Monoclinic Ru2IrNiSi8 from first principles

Ru2IrNiSi8 was derived from Ru2CoNiSi8 (P2/m; itself made from CoSi2 by substitution) by replacing Co by Ir.

r2SCAN: meta-GGA DFT (VASP), gave the structure
PBEsol: plane-wave DFT (VASP), relaxed for itself
PET-OMat-S: machine-learned potential, relaxed for itself

Computing times, on virtual CPUs of a shared Intel Xeon server
Method | k-points | One run
r2SCAN (VASP) | 5×8×5 | not given
r2SCAN (GPAW) | 5×8×5 | 6.1 min on 8 CPUs
PBEsol (VASP) | 5×8×5 | not given
SCAN (VASP) | 5×8×5 | not given
PET-OMat-S | n/a | under 1 s on 1 CPU
One run is the wall time to compute the 12-atom cell from scratch, at fixed geometry with those k-points, plus any analysis of its bands, orbitals and charges, which differs between methods.

The properties listed below are for a state with no moment on Ni. The density of states is a broadened average over interpolated bands, and can be 20% or more from the value at the Fermi level itself.

The crystal is monoclinic (P2/m). Its primitive cell in extended XYZ format, in Å:
12
Lattice="6.9119 0 0.0193 0 3.9119 0 -2.2861 0 6.4257" pbc="T T T"
Si 1.16 1.956 4.025
Si -1.172 1.956 5.687
Si 2.211 0 0.778
Si 0.049 0 2.327
Si 4.577 0 4.118
Si 2.415 0 5.667
Si 5.797 1.956 0.758
Si 3.466 1.956 2.42
Ir -1.143 1.956 3.213
Ni 0 0 0
Ru 3.456 1.956 0.01
Ru 2.313 0 3.223

Formation energy (eV/atom): r2SCAN gives −0.360, PBEsol gives −0.427, PET-OMat-S gives −0.369
Volume per atom (Å³): r2SCAN gives 14.49, PBEsol gives 14.48, PET-OMat-S gives 14.93
Bulk modulus (GPa): PET-OMat-S gives 162
Density of states within 0.4 eV of E_F (states/eV per atom): r2SCAN gives 0.39, PBEsol gives 0.42

It has no band gap in r2SCAN.

At 0 K, PET-OMat-S finds no imaginary vibration in a supercell of 24 atoms.